Computed properties of CsRbHOF (Cm)

CsRbHOF was built from CsRbHOCl (P1) by replacing Cl by F.

Structure relaxed by PBEsol in our DFT code. Also run on that structure: the hybrid HSE06 (VASP) and the hybrid SCAN0 (VASP).

Computing times, on virtual CPUs of a shared AMD EPYC server
Method | k-points | One run
PBEsol (our DFT code) | 6×6×4 | 50 s on 1 CPU
SCAN0 (VASP) | 3×3×2 | not given
HSE06 (VASP) | 3×3×2 | not given
HSE06+BSE (VASP) | 7×7×5 | not given
One run is the wall time to compute the 5-atom cell from scratch, at fixed geometry with those k-points, plus any analysis of its bands, orbitals and charges, which differs between methods. The time of a method with +BSE in its name includes its semilocal bands and screening, but not the run whose gap it borrows.

The cell's proportions changed by 35% as it relaxed. The relaxed crystal lies within 0.1 Å of the higher symmetry Amm2. In a test of crystals so near a higher symmetry, about one in twenty had stopped over 1 meV per atom short of its minimum. The SCAN0 k-mesh misses a band edge, which was reached by a step of 0.08 eV along the PBEsol bands. SCAN0 is a global hybrid on the meta-GGA SCAN. SCAN0 typically makes a semiconductor's gap 0.7 eV too wide.

Property | Method and value
Band gap (eV) | PBEsol gives 3.15, HSE06 gives 4.80, SCAN0 gives 5.75
Formation energy (eV/atom) | PBEsol gives −1.822
Volume per atom (Å³) | PBEsol gives 22.57
Mean static permittivity | PBEsol gives 11.6
Harmonic-mean electron mass (m_e) | PBEsol gives 0.457
Long-wavelength refractive index | PBEsol gives 1.53

In PBEsol the gap is indirect; the valence edge is mainly O p; the conduction edge is mainly Cs s and Rb s. Local-orbital optB88-vdW in the program SIESTA has no result, as it relaxes the parent to another structure. Local-orbital LDA in the program CP2K has no result, as it relaxes the parent to another structure. Excitons were added by the Bethe-Salpeter equation (HSE06+BSE, in VASP), on PBEsol bands moved rigidly to the gap of HSE06. In tests, such excitons' binding energies lay up to 35% above those of published calculations. The ions are held still. In a polar crystal their screening weakens the real binding, at times severalfold if it is well under 1 eV. The equation's k-mesh and limited bands can put its refractive index 5% off, or 10% near the absorption edge. HSE06's gap is often 1 to 3 eV too narrow in a wide-gap crystal, and about 1 eV in a thin film, which puts the excitons too low by as much, and an index up to 15% too high. In HSE06+BSE, the lowest direct exciton's binding energy is 1.41 eV, the lowest bright exciton's energy is 3.70 eV and the mean refractive index at 589 nm is 1.64. The binding energy counts from the smallest direct gap, and that exciton is bright. The cohesive energies that follow leave out zero-point motion and spin-orbit coupling. Auxiliary-field quantum Monte Carlo (AFQMC, in our DFT code with VASP) gives a cohesive energy of 3.46 ± 0.05 eV/atom at the PBEsol geometry, while PBEsol gives 3.55, r2SCAN gives 3.41, Hartree-Fock gives 2.18 and the RPA on Hartree-Fock's orbitals gives 3.21.

At 0 K, PBEsol finds almost no stiffness against one strain.

data_CsRbHOF
_symmetry_space_group_name_H-M 'Cm'
_symmetry_Int_Tables_number 8
_cell_length_a 6.553
_cell_length_b 5.893
_cell_length_c 5.844
_cell_angle_alpha 90
_cell_angle_beta 90.38
_cell_angle_gamma 90
loop_
_atom_site_label
_atom_site_fract_x
_atom_site_fract_y
_atom_site_fract_z
H1 0.4331 0 0.9716
O1 0.5813 0 0.9767
F1 0.0161 0 0.478
Rb1 0.594 0 0.4765
Cs1 0.005 0 0.9783